Relaxed structures: Hf2Si3C5

In Hf2Si3C5, every Hf atom was replaced by Ti or Zr. Each began in the structure of Hf2Si3C5, and the atoms and the lattice relaxed within its symmetry.

Hf2Si3C5 (P3m1), relaxed in PBEsol (GPAW):
{"group": "P3m1", "cell": {"a": 3.264, "c": 13.566}, "sites": [["C", "1a", 0, 0, 0.0529], ["C", "1a", 0, 0, 0.458], ["C", "1b", "1/3", "2/3", 0.6414], ["C", "1c", "2/3", "1/3", 0.2776], ["C", "1c", "2/3", "1/3", 0.8241], ["Hf", "1a", 0, 0, 0.2127], ["Hf", "1c", "2/3", "1/3", 0.9878], ["Si", "1a", 0, 0, 0.5986], ["Si", "1b", "1/3", "2/3", 0.7827], ["Si", "1c", "2/3", "1/3", 0.4142]]}

Hf2Si3C5 (P3m1), relaxed in SCAN (VASP):
{"group": "P3m1", "cell": {"a": 3.258, "c": 13.501}, "sites": [["C", "1a", 0, 0, 0.053], ["C", "1a", 0, 0, 0.4573], ["C", "1b", "1/3", "2/3", 0.6417], ["C", "1c", "2/3", "1/3", 0.2764], ["C", "1c", "2/3", "1/3", 0.8252], ["Hf", "1a", 0, 0, 0.2131], ["Hf", "1c", "2/3", "1/3", 0.989], ["Si", "1a", 0, 0, 0.5981], ["Si", "1b", "1/3", "2/3", 0.7833], ["Si", "1c", "2/3", "1/3", 0.413]]}

Zr2Si3C5 (P3m1), relaxed in r2SCAN (VASP):
{"group": "P3m1", "cell": {"a": 3.277, "c": 13.685}, "sites": [["C", "1a", 0, 0, 0.0534], ["C", "1a", 0, 0, 0.4588], ["C", "1b", "1/3", "2/3", 0.6405], ["C", "1c", "2/3", "1/3", 0.2805], ["C", "1c", "2/3", "1/3", 0.8213], ["Si", "1a", 0, 0, 0.5979], ["Si", "1b", "1/3", "2/3", 0.7803], ["Si", "1c", "2/3", "1/3", 0.4155], ["Zr", "1a", 0, 0, 0.2148], ["Zr", "1c", "2/3", "1/3", 0.9868]]}

Zr2Si3C5 (P3m1), relaxed in PBEsol (GPAW):
{"group": "P3m1", "cell": {"a": 3.264, "c": 13.638}, "sites": [["C", "1a", 0, 0, 0.0532], ["C", "1a", 0, 0, 0.4585], ["C", "1b", "1/3", "2/3", 0.6408], ["C", "1c", "2/3", "1/3", 0.2792], ["C", "1c", "2/3", "1/3", 0.8223], ["Si", "1a", 0, 0, 0.5984], ["Si", "1b", "1/3", "2/3", 0.7816], ["Si", "1c", "2/3", "1/3", 0.4152], ["Zr", "1a", 0, 0, 0.2137], ["Zr", "1c", "2/3", "1/3", 0.9871]]}

Zr2Si3C5 (P3m1), relaxed in SCAN (VASP):
{"group": "P3m1", "cell": {"a": 3.273, "c": 13.667}, "sites": [["C", "1a", 0, 0, 0.0536], ["C", "1a", 0, 0, 0.4589], ["C", "1b", "1/3", "2/3", 0.6403], ["C", "1c", "2/3", "1/3", 0.2807], ["C", "1c", "2/3", "1/3", 0.8212], ["Si", "1a", 0, 0, 0.5977], ["Si", "1b", "1/3", "2/3", 0.78], ["Si", "1c", "2/3", "1/3", 0.4156], ["Zr", "1a", 0, 0, 0.215], ["Zr", "1c", "2/3", "1/3", 0.9869]]}

Ti2Si3C5 (P3m1), held on the lattice of Hf2Si3C5, relaxed in r2SCAN (VASP):
{"group": "P3m1", "cell": {"a": 3.268, "c": 13.539}, "sites": [["C", "1a", 0, 0, 0.0514], ["C", "1a", 0, 0, 0.4538], ["C", "1b", "1/3", "2/3", 0.6448], ["C", "1c", "2/3", "1/3", 0.265], ["C", "1c", "2/3", "1/3", 0.8353], ["Si", "1a", 0, 0, 0.5989], ["Si", "1b", "1/3", "2/3", 0.7908], ["Si", "1c", "2/3", "1/3", 0.4068], ["Ti", "1a", 0, 0, 0.2077], ["Ti", "1c", "2/3", "1/3", 0.9954]]}

Ti2Si3C5 (P3m1), held on the lattice of Hf2Si3C5, relaxed in PBEsol (GPAW):
{"group": "P3m1", "cell": {"a": 3.263, "c": 13.563}, "sites": [["C", "1a", 0, 0, 0.0513], ["C", "1a", 0, 0, 0.4536], ["C", "1b", "1/3", "2/3", 0.6451], ["C", "1c", "2/3", "1/3", 0.264], ["C", "1c", "2/3", "1/3", 0.8363], ["Si", "1a", 0, 0, 0.5991], ["Si", "1b", "1/3", "2/3", 0.7916], ["Si", "1c", "2/3", "1/3", 0.4064], ["Ti", "1a", 0, 0, 0.2068], ["Ti", "1c", "2/3", "1/3", 0.9957]]}
